Eu2ErTaO6 (Fm-3m)

The starting structure is Materials Project mp-1206839.

Method
VASP relaxed the atoms and the lattice in PBE+U, with PBE PAW potentials (O, Eu, Er_3, Ta_pv), a 520 eV cutoff, Gaussian smearing of 0.05 eV, U = 6 eV on Eu f and 5×5×5 k-points along the computed cell's own vectors. The spins are collinear and spin–orbit coupling is left out, so no moment has an orbital part. An atom's moment is the part within a sphere round it, so the atoms' moments needn't add up to the cell's. In a test, a search of spin orders like the one below ended with antiparallel spins for three in four known antiferromagnets, and with parallel ones for seven in eight ferromagnets.

Computing times, on virtual CPUs of a shared server
Method | k-points | Work | Runs | Total CPU time
PBE+U (VASP) | 5×5×5 | 1 cell of 10 atoms, relaxed | 5 | 2.3 h
A total includes any relaxation, mostly from another method's geometry, and further runs for band edges, spin states, other properties or references, whose cells and meshes can differ.

A machine-learned potential finds that the relaxed structure, once disturbed, distorts and gains about 90 meV per atom or more. The 4f electrons of Er are frozen in the core, as in Er³⁺, so no computed moment includes theirs. By Hund's rules the free ion has 9 μB, from spin and orbit together, and a crystal's field can lower that. The PBE+U formation energy is against the pure elements, each relaxed by the same method. It includes the fitted corrections of Wang et al. (2021) that the Materials Project uses: −0.687 eV for each O. In a test on known compounds, such values lay typically 0.05 eV per atom from measured enthalpies, and over 0.18 in one case of ten. It doesn't show whether the crystal is stable against other compounds.

Structure
The crystal is cubic, Fm-3m (No. 225), with a = 8.369 Å. These and the sites are of the conventional cell, and the computed one has 10 atoms.

Element | Site | Position | Spin moment in PBE+U, without the 4f electrons of Er (μB)
O | 24e | 0, 0, 0.2382 | −0.02
Eu | 8c | 1/4, 1/4, 1/4 | 6.74
Er | 4b | 0, 0, 1/2 | 0.01
Ta | 4a | 0, 0, 0 | 0.00

Results
Property | Method and value
Net spin moment of the 10-atom cell, without the 4f electrons of Er | PBE+U gives 14.00 μB
Formation energy | PBE+U gives −3.543 eV/atom
Volume | PBE+U gives 14.65 Å³ per atom

In PBE+U the state given has parallel spins, and a gap at the computed k-points. Its spins started with sizes of 7 μB on Eu. The crystal was first relaxed from a start with parallel spins, and two other patterns of signs were then tried at that geometry. The first state is the one given. The nearest other had antiparallel spins that cancel, and lay within 1 meV per atom of Eu of it, above or below. So small a difference leaves the true order open. The relaxation kept the symmetry of the atoms and their starting spins. Any distortions of under 0.02 Å were then averaged out.